Crystal record: Sn4C3Ge (I-42m)

This crystal was derived from Si4C3Ge (I-42m; itself made from SiC by substitution) by replacing Si by Sn.

We optimised the atoms and lattice with plane-wave r2SCAN in VASP, keeping the symmetry. We then ran the hybrid SCAN0 (VASP) on the result. For comparison we relaxed it with PBEsol (Quantum ESPRESSO).

Computing times, on virtual CPUs of a shared Intel Xeon server
Method | k-points | One run
r2SCAN (VASP) | 10×10×10 | not given
r2SCAN (GPAW) | 10×10×10 | 5.3 min on 8 CPUs
PBEsol (Quantum ESPRESSO) | 10×10×10 | not given
TPSS (VASP) | 10×10×10 | not given
SCAN0 (VASP) | 4×4×4 | not given
HSE06 (VASP) | 10×10×10 | not given
One run is the wall time to compute the 8-atom cell from scratch, at fixed geometry with those k-points, plus any analysis of its bands, orbitals and charges, which differs between methods. HSE06 (VASP) takes its exact exchange from every second k-point along each axis. Semilocal runs correct the energies, forces and stresses of SCAN0 (VASP) for a coarse k-mesh, and a single run's time leaves them out.

The formation energy's elemental references include diamond-cubic C. The hardness isn't simulated, but is estimated as 0.151 times the shear modulus, by Teter's empirical rule. In tests on known covalent crystals, that was typically within 20% of the measured hardness, and at times 50% off. It leaves out the hardening of real samples by alloying, dopants and other defects. SCAN0 is a global hybrid on the meta-GGA SCAN. SCAN0 typically makes a semiconductor's gap 0.7 eV too wide.

The crystal is tetragonal (I-42m). Its primitive cell in POSCAR format:
Sn4C3Ge
1.0
-2.6691 2.6691 5.2714
2.6691 -2.6691 5.2714
2.6691 2.6691 -5.2714
C Sn Ge
3 4 1
Direct
0 0 0
0.75 0.25 0.5
0.25 0.75 0.5
0.9105 0.3581 0
0.6419 0.6419 0.5523
0.3581 0.9105 0
0.0895 0.0895 0.4477
0.5 0.5 0

Sn has 3 C at 2.20 to 2.26 and 1 Ge at 2.52 Å.

Property | Method and value
Band gap (eV) | r2SCAN gives 0.00, SCAN0 gives 0.76, PBEsol gives 0.00
Formation energy (eV/atom) | r2SCAN gives 0.700, PBEsol gives 0.732
Volume per atom (Å³) | r2SCAN gives 18.78, PBEsol gives 18.54
Bulk modulus (GPa) | PBEsol gives 103
Vickers hardness estimate (GPa) | PBEsol gives 9.7
Shear modulus (GPa) | PBEsol gives 64

It has no band gap in r2SCAN.

At 0 K, PBEsol finds no imaginary vibration at the zone centre. In r2SCAN it is unstable against its elements.